Relaxed structures: Ba2Tb2Co4O11

One point defect at a time was put into Ba2Tb2Co4O11: Co vacancy (6-fold site); Tb vacancy. The perfect cell has 38 atoms. Its lattice was held, and the atoms relaxed.

Ba2Tb2Co4O11 (Pmmm), spin-polarized, relaxed in PBEsol:
{"group": "Pmmm", "cell": {"a": 3.731, "b": 7.392, "c": 7.75}, "sites": [["Ba", "2q", 0, 0, 0.2545], ["Co", "2o", 0.5, 0.2503, 0], ["Co", "2p", 0.5, 0.2619, 0.5], ["O", "1b", 0.5, 0, 0], ["O", "1d", 0.5, 0, 0.5], ["O", "1f", 0.5, 0.5, 0], ["O", "2m", 0, 0.2768, 0], ["O", "2n", 0, 0.3137, 0.5], ["O", "4v", 0.5, 0.2987, 0.2626], ["Tb", "2r", 0, 0.5, 0.2299]]}

A neutral Co vacancy (6-fold site) in Ba2Tb2Co4O11 (Pmmm), 38-atom cell, spin-polarized, relaxed in PBEsol:
{"group": "Fmm2", "cell": {"a": 7.461, "b": 15.501, "c": 14.785}, "sites": [["Ba", "16e", 0.2431, 0.1219, 0.7465], ["Co", "4a", 0, 0, 0.122], ["Co", "4a", 0, 0, 0.3769], ["Co", "4a", 0, 0, 0.88], ["Co", "8c", 0, 0.2466, 0.1215], ["Co", "8c", 0, 0.2498, 0.3783], ["O", "4a", 0, 0, 0.0011], ["O", "4a", 0, 0, 0.2478], ["O", "4a", 0, 0, 0.4978], ["O", "4a", 0, 0, 0.7627], ["O", "8b", 0.25, 0.25, 0.0934], ["O", "8b", 0.25, 0.25, 0.4019], ["O", "8c", 0, 0.127, 0.1018], ["O", "8c", 0, 0.1275, 0.3972], ["O", "8c", 0, 0.1328, 0.9017], ["O", "8c", 0, 0.1409, 0.5952], ["O", "8c", 0, 0.2481, 0.2473], ["O", "8d", 0.2451, 0, 0.1113], ["O", "8d", 0.2486, 0, 0.3917], ["Tb", "16e", 0.2393, 0.1098, 0.5046]]}
